Relaxed structures: MnIr8

One point defect at a time was put into MnIr8: Ir vacancy (next to 11 Ir and 1 Mn); N interstitial. The perfect cell has 27 atoms. Its lattice was held, and the atoms relaxed.

MnIr8 (I4/mmm), spin-polarized, relaxed in PBEsol:
{"group": "I4/mmm", "cell": {"a": 8.071, "c": 3.801}, "sites": [["Ir", "8h", 0.164, 0.164, 0.5], ["Ir", "8i", 0, 0.331, 0], ["Mn", "2a", 0, 0, 0]]}

A neutral Ir vacancy (next to 11 Ir and 1 Mn) in MnIr8 (I4/mmm), 27-atom cell, spin-polarized, relaxed in PBEsol:
{"group": "Imm2", "cell": {"a": 8.071, "b": 11.402, "c": 8.071}, "sites": [["Ir", "2a", 0, 0, 0.3411], ["Ir", "4c", 0.1663, 0.5, 0.8368], ["Ir", "4c", 0.1665, 0.5, 0.1642], ["Ir", "4c", 0.1707, 0.5, 0.4977], ["Ir", "4d", 0, 0.3321, 0.6689], ["Ir", "4d", 0, 0.3335, 0.3301], ["Ir", "8e", 0.163, 0.1665, 0.8339], ["Ir", "8e", 0.1634, 0.1664, 0.1645], ["Ir", "8e", 0.1684, 0.1662, 0.5007], ["Mn", "2a", 0, 0, 0.9979], ["Mn", "4d", 0, 0.3332, 0.0005]]}

A neutral N interstitial in MnIr8 (I4/mmm), 27-atom cell, spin-polarized, relaxed in PBEsol:
{"group": "I4/mmm", "cell": {"a": 8.071, "c": 11.402}, "sites": [["Ir", "8h", 0.1761, 0.1761, 0.5], ["Ir", "8i", 0, 0.3305, 0], ["Ir", "16m", 0.1628, 0.1628, 0.1683], ["Ir", "16n", 0, 0.3325, 0.3321], ["Mn", "2a", 0, 0, 0], ["Mn", "4e", 0, 0, 0.3298], ["N", "2b", 0, 0, 0.5]]}
